OsS2Cl12 (C2/m)

OsS2Cl12 was modelled from OsSe2Br12 (C2/m) by replacing Se by S, then replacing Br by Cl.

The geometry is from rVV10 (our DFT code, 420 eV cutoff) under symmetry constraints. Single-point runs followed with the hybrid HSE06 (our DFT code) and r2SCAN+rVV10 (VASP).

Computing times, on virtual CPUs of a shared AMD EPYC server
Method | k-points | One run
rVV10 (our DFT code) | 3×3×5 | 88 s on 1 CPU
r2SCAN+rVV10 (VASP) | 3×3×5 | not given
HISS (our DFT code) | 2×2×3 | 2.3 min on 2 CPUs
HSE06 (our DFT code) | 2×2×3 | 1.8 min on 2 CPUs
One run is the wall time to compute the 15-atom cell from scratch, at fixed geometry with those k-points, plus any analysis of its bands, orbitals and charges, which differs between methods.

Spin-orbit coupling is left out of the properties listed below, though the crystal holds Os. The formation energy's elemental references include the S8 molecule. The spins were started parallel, and another order may lie lower.

Property | Method and value
Band gap (eV) | rVV10 gives 0.06, HSE06 gives 1.29, r2SCAN+rVV10 gives 0.39
Formation energy (eV/atom) | rVV10 gives −0.479
Spin moment per atom (μB) | rVV10 gives 0.13, HSE06 gives 0.13, r2SCAN+rVV10 gives 0.13
Volume per atom (Å³) | rVV10 gives 25.82
Bulk modulus (GPa) | rVV10 gives 11
Shear modulus (GPa) | rVV10 gives 4

The rVV10 gap is so narrow that the bands may be crossed or inverted. The hybrid HISS in our DFT code disagrees on the band gap, giving 2.00 eV.

At 0 K, rVV10 finds no imaginary vibration at the zone centre.

data_OsS2Cl12
_symmetry_space_group_name_H-M 'C2/m'
_symmetry_Int_Tables_number 12
_cell_length_a 13.013
_cell_length_b 10.603
_cell_length_c 5.916
_cell_angle_alpha 90
_cell_angle_beta 108.36
_cell_angle_gamma 90
loop_
_atom_site_label
_atom_site_fract_x
_atom_site_fract_y
_atom_site_fract_z
S1 0.295 0 0.2254
Cl1 0.1203 0 0.7785
Cl2 0.3737 0 0.5909
Cl3 0.1065 0.1584 0.2487
Cl4 0.3673 0.1511 0.1076
Os1 0 0 0